AlGa3Se3S2 (Cm)

AlGa3Se3S2 was derived from In4Se3S2 (C2/m) by replacing In by Al, then replacing 75% of the Al by Ga in an ordered pattern.

r2SCAN: meta-GGA DFT (VASP), gave the structure
PBEsol: plane-wave DFT (GPAW), relaxed for itself
MACE-MPA-0: machine-learned potential, relaxed for itself

Computing times, on virtual CPUs of a shared Intel Xeon server
Method | k-points | One run
r2SCAN (VASP) | 9×9×9 | not given
r2SCAN (GPAW) | 9×9×9 | 11 min on 8 CPUs
PBEsol (GPAW) | 9×9×9 | 2.8 min on 8 CPUs
MACE-MPA-0 | n/a | under 1 s on 1 CPU
One run is the wall time to compute the 9-atom cell from scratch, at fixed geometry with those k-points, plus any analysis of its bands, orbitals and charges, which differs between methods.

The formation energy's elemental references include the S8 molecule. The density of states is a broadened average over interpolated bands, and can be 20% or more from the value at the Fermi level itself.

data_AlGa3Se3S2
_symmetry_space_group_name_H-M 'Cm'
_symmetry_Int_Tables_number 8
_cell_length_a 12.646
_cell_length_b 3.641
_cell_length_c 9.17
_cell_angle_alpha 90
_cell_angle_beta 118.52
_cell_angle_gamma 90
loop_
_atom_site_label
_atom_site_fract_x
_atom_site_fract_y
_atom_site_fract_z
S1 0.611 0 0.3869
S2 0.3739 0 0.5911
Se1 0.0111 0 0.0082
Se2 0.8054 0 0.2143
Se3 0.1944 0 0.7961
Ga1 0.7847 0 0.6604
Al1 0.2011 0 0.3241
Ga2 0.622 0 0.9261
Ga3 0.3963 0 0.0927

Method | Formation energy (eV/atom) | Volume per atom (Å³) | Density of states within 0.4 eV of E_F (states/eV per atom)
r2SCAN | −0.629 | 20.61 | 0.19
PBEsol | −0.600 | 19.85 | 0.21
MACE-MPA-0 | −0.552 | 21.76 | n/a

It has no band gap in r2SCAN, and the states at the Fermi level are mainly Ga s and Se p.

At 0 K, MACE-MPA-0 finds it unstable against strain. Its r2SCAN energy of mixing from Al4Se3S2 and Ga4Se3S2 in the C2/m structure is −39 meV/atom.